Monoclinic In4Al2P2SbAs3 from first principles

This crystal was modelled from In2GaPAs2 (Pm; itself made from InAs by substitution) by replacing Ga by Al, then replacing 25% of the As by Sb in an ordered pattern.

How was it computed?
The geometry is from r2SCAN (VASP, 450 eV cutoff) under symmetry constraints. Single-point runs followed with the hybrid HSE06 (PySCF).

Computing times, on virtual CPUs of a shared AMD EPYC server
Method | k-points | One run
r2SCAN (VASP) | 3×6×3 | not given
TPSSh (VASP) | 2×3×1 | not given
HSE06 (PySCF) | 2×3×1 | 44 min on 1 CPU
One run is the wall time to compute the 12-atom cell from scratch, at fixed geometry with those k-points, plus any analysis of its bands, orbitals and charges, which differs between methods.

Spin-orbit coupling is left out of the properties listed below, though the crystal holds Sb. The formation energy's elemental references include orthorhombic P. Optical values are for the mean permittivity over polarisations, from direct transitions, broadened by 0.1 eV or more, and lack excitons, local fields and phonons. They have a k-mesh of their own (4×8×4), which can leave them a few per cent off. For HSE06 they come from the transitions of r2SCAN, all moved by the difference between the direct gaps, which can jump by a few tenths of an eV where that gap changes its k-point or its bands. The onset of absorption is not the band gap. In tests on known crystals, it was typically 23% too low in PBEsol and 8% too low in r2SCAN, but 9% too high with the hybrid HSE06.

What does the calculation predict?
Property | r2SCAN | HSE06
Band gap (eV) | 0.31 | 0.51
Formation energy (eV/atom) | −0.391 | n/a
Volume per atom (Å³) | 26.59 | n/a
Onset of strong absorption (10 per μm), in eV | 2.15 | 2.32

In r2SCAN the gap is direct; the valence edge is mainly Sb p and As p; the conduction edge is mainly In s and As s. The machine-learned potential PET-OMAD-S disagrees on the formation energy, giving −0.223 eV/atom. PBEsol in the program GPAW disagrees on the formation energy, giving −0.228 eV/atom.

What is known of its stability?
At 0 K, the machine-learned potential PET-OMAD-S finds no imaginary vibration in a supercell of 24 atoms. Its r2SCAN energy of mixing from In2AlPAs2 and In2AlPSb2 in the Pm structure is +14 meV/atom.

Where are the atoms?
data_In4Al2P2SbAs3
_symmetry_space_group_name_H-M 'Pm'
_symmetry_Int_Tables_number 6
_cell_length_a 7.299
_cell_length_b 4.217
_cell_length_c 10.367
_cell_angle_alpha 90
_cell_angle_beta 90.05
_cell_angle_gamma 90
loop_
_atom_site_label
_atom_site_fract_x
_atom_site_fract_y
_atom_site_fract_z
P1 0.0062 0 0.0221
P2 0.1681 0.5 0.3167
Al1 0.4908 0.5 0.2488
Al2 0.0102 0 0.2499
Sb1 0.8357 0.5 0.6753
As1 0.6661 0 0.3133
As2 0.4952 0.5 0.0132
As3 0.329 0 0.6642
In1 0.8403 0.5 0.9439
In2 0.6551 0 0.5679
In3 0.3275 0 0.92
In4 0.1756 0.5 0.5646